RuNiGeSi (P21/m)

RuNiGeSi was built from CoNiGeSi (P21/m; itself made from NiSi by substitution) by replacing Co by Ru.

Method
PBE: plane-wave DFT (VASP), gave the structure
PET-OMat-S: machine-learned potential, relaxed for itself

Computing times, on virtual CPUs of a shared server
Method | k-points | One run
PBE (VASP) | 7×11×6 | 4 min on 2 CPUs
PET-OMat-S | n/a | under 1 s on 1 CPU
One run is the wall time to compute the 8-atom cell from scratch, at fixed geometry with those k-points, plus any analysis of its bands, orbitals and charges, which differs between methods.

The density of states is a broadened average over interpolated bands, and can be 20% or more from the value at the Fermi level itself. The properties listed below are for a state with no moment on Ni.

Structure
data_RuNiGeSi
_symmetry_space_group_name_H-M 'P21/m'
_symmetry_Int_Tables_number 11
_cell_length_a 5.599
_cell_length_b 3.096
_cell_length_c 6.355
_cell_angle_alpha 90
_cell_angle_beta 90.87
_cell_angle_gamma 90
loop_
_atom_site_label
_atom_site_fract_x
_atom_site_fract_y
_atom_site_fract_z
Si1 0.1873 0.75 0.5543
Ru1 0.0027 0.25 0.7943
Ni1 0.4938 0.25 0.6818
Ge1 0.3147 0.25 0.0719

Properties
Method | Formation energy (eV/atom) | Volume per atom (Å³) | Bulk modulus (GPa) | Density of states at E_F (states/eV per atom)
PBE | −0.401 | 13.77 | n/a | 0.35
PET-OMat-S | −0.383 | 13.72 | 163 | n/a

It has no band gap in PBE, and the states at the Fermi level are mainly Ru d and Ni d.

Stability
At 0 K, PET-OMat-S finds no imaginary vibration in a supercell of 16 atoms.